Computed properties of Co6PdGe4 (P3m1)

This crystal was built from Co6NiGe4 (P3m1; itself made from Co7Ge4 by substitution) by replacing Ni by Pd.

PBEsol: plane-wave DFT (our DFT code), gave the structure
HSE06: hybrid DFT (our DFT code), relaxed for itself
SevenNet-0: machine-learned potential, relaxed for itself

Computing times, on virtual CPUs of a shared AMD EPYC server
Method | k-points | One run
PBEsol (our DFT code) | 9×9×3 | 1.9 min on 1 CPU
MVS (VASP) | 9×9×3 | not given
HSE06 (our DFT code) | 9×9×3 | 1.7 min on 16 CPUs
HSE12 (our DFT code) | 9×9×3 | 1.8 min on 16 CPUs
SevenNet-0 | n/a | under 1 s on 1 CPU
One run is the wall time to compute the 11-atom cell from scratch, at fixed geometry with those k-points, plus any analysis of its bands, orbitals and charges, which differs between methods.

HSE06 tends to make a metal's bands too wide and its moments too large, so a GGA is often nearer to measurement. Bulk Co6PdGe4 was computed with parallel spins. At its relaxed geometry under PBEsol, the lower of two antiparallel starts ends within 15 meV per magnetic atom, so the true order is left open.

The crystal is trigonal (P3m1). Its primitive cell in JSON:
{"lattice_angstrom": [[3.9413, 0.0, 0.0], [-1.9706, 3.4133, 0.0], [0.0, 0.0, 10.2808]], "species": ["Co", "Co", "Co", "Co", "Co", "Co", "Pd", "Ge", "Ge", "Ge", "Ge"], "fractional": [[0.0, 0.0, 0.8704], [0.0, 0.0, 0.379], [0.0, 0.0, 0.0928], [0.0, 0.0, 0.6293], [0.6667, 0.3333, 0.5107], [0.3333, 0.6667, 0.7559], [0.3333, 0.6667, 0.2229], [0.6667, 0.3333, 0.7517], [0.6667, 0.3333, 0.2866], [0.3333, 0.6667, 0.9832], [0.3333, 0.6667, 0.5177]]}

Property | Method and value
Formation energy (eV/atom) | PBEsol gives −0.123, SevenNet-0 gives −0.136
Spin moment per atom (μB) | PBEsol gives 0.29, HSE06 gives 0.82
Volume per atom (Å³) | PBEsol gives 12.57, SevenNet-0 gives 13.41
Bulk modulus (GPa) | PBEsol gives 176, SevenNet-0 gives 121

It has no band gap in PBEsol, and the states at the Fermi level are mainly Co d. It has none in HSE06 or HSE12 either.

At 0 K, PBEsol finds no imaginary vibration at the zone centre.